Computed properties of Mo2WGa3O12 (C2/m)

Mo2WGa3O12 was derived from WAlO4 (Cmmm) by replacing 66.7% of the W by Mo in an ordered pattern, then replacing Al by Ga.

Method
r2SCAN: meta-GGA DFT (VASP), gave the structure
SevenNet-l3i5: machine-learned potential, relaxed for itself

Computing times, on virtual CPUs of a shared Intel Xeon server
Method | k-points | One run
r2SCAN (VASP) | 6×6×5 | not given
mTASK (VASP) | 6×6×5 | not given
SevenNet-l3i5 | n/a | 1.1 s on 1 CPU
PBEsol+DMFT (w2dynamics) | 6×6×6 | 14 min on 8 CPUs
One run is the wall time to compute the 18-atom cell from scratch, at fixed geometry with those k-points, plus any analysis of its bands, orbitals and charges, which differs between methods. DMFT's k-points and times are for primitive cells, which can have fewer atoms, and one run covers its bands and all the iterations of its loop.

The density of states is a broadened average over interpolated bands, and can be 20% or more from the value at the Fermi level itself.

Structure
The crystal is monoclinic (C2/m). Its primitive cell in fractional coordinates:
a, b, c = 5.513, 5.513, 7.069 Å; α, β, γ = 108.25°, 108.25°, 76.03°
O 0.2305 0.2305 0.0316
O 0.5736 0.5736 0.3696
O 0.8981 0.8981 0.6954
O 0.4361 0.4361 0.6351
O 0.7686 0.7686 0.9713
O 0.0931 0.0931 0.297
O 0.3632 0.9802 0.6707
O 0.6865 0.3035 0.996
O 0.0533 0.6134 0.3333
O 0.9802 0.3632 0.6707
O 0.3035 0.6865 0.996
O 0.6134 0.0533 0.3333
Ga 0.9996 0.9996 0.9952
Ga 0.3333 0.3333 0.3333
Ga 0.6671 0.6671 0.6715
W 0.3333 0.3333 0.8333
Mo 0.6879 0.6879 0.1899
Mo 0.9788 0.9788 0.4767

Properties
Formation energy (eV/atom): r2SCAN gives −2.152
Volume per atom (Å³): r2SCAN gives 10.63, SevenNet-l3i5 gives 11.12
Bulk modulus (GPa): SevenNet-l3i5 gives 179
Density of states within 0.4 eV of E_F (states/eV per atom): r2SCAN gives 0.15

It has no band gap in r2SCAN, and the states at the Fermi level are mainly Mo d and O p. Dynamical mean-field theory (PBEsol+DMFT in w2dynamics; U = 3.7 eV and J = 0.53 eV on Mo d; a static U of 8 eV on O p) describes the paramagnet at 600 K. Such results depend on U and J, and some true Mott insulators stay metals. The paramagnet is a metal whose quasiparticles are damped, so its mass enhancement is rough. It has a mass enhancement of 1.5 and no large unscreened d moment.

Stability
At 0 K, SevenNet-l3i5 finds it unstable, with imaginary vibration at the zone centre (down to 84i cm⁻¹).